Crystal record: TaMoS2Te2 (Cm)

The starting structure is that of MoS2 (P6_3/mmc), with 1/2 of the Mo replaced by Ta and 1/2 of the S replaced by Te in one ordered arrangement.

PBE+D3(BJ): plane-wave DFT (VASP), gave the structure

Computing times, on virtual CPUs of a shared server
Method | k-points | One run
PBE+D3(BJ) (VASP) | 9×6×9 | 3.2 min on 12 CPUs
One run is the wall time to compute the 12-atom cell from scratch, at fixed geometry with those k-points, plus any analysis of its bands, orbitals and charges, which differs between methods.

The density of states is a broadened average over interpolated bands, and can be 20% or more from the value at the Fermi level itself. The orbitals' densities at the program's own Fermi level add up to more than the PBE+D3(BJ) density of states. Two such values in three are over 10% too low, and some by half. The formation energy's elemental references include the S8 molecule.

data_TaMoS2Te2
_symmetry_space_group_name_H-M 'Cm'
_symmetry_Int_Tables_number 8
_cell_length_a 26.808
_cell_length_b 3.321
_cell_length_c 5.916
_cell_angle_alpha 90
_cell_angle_beta 102.54
_cell_angle_gamma 90
loop_
_atom_site_label
_atom_site_fract_x
_atom_site_fract_y
_atom_site_fract_z
S1 0.0602 0 0.7356
S2 0.8186 0 0.1443
S3 0.5586 0 0.2263
S4 0.9386 0 0.262
Mo1 0.3787 0 0.0621
Mo2 0.6155 0 0.9538
Te1 0.189 0 0.8619
Te2 0.3064 0 0.6473
Te3 0.4517 0 0.7901
Te4 0.6901 0 0.3524
Ta1 0.1138 0 0.451
Ta2 0.8788 0 0.5131

Method | Formation energy (eV/atom) | Volume per atom (Å³) | Density of states within 0.4 eV of E_F (states/eV per atom)
PBE+D3(BJ) | −0.641 | 21.43 | 0.54

It has no band gap in PBE+D3(BJ), and the states at the Fermi level are mainly Mo d and Ta d.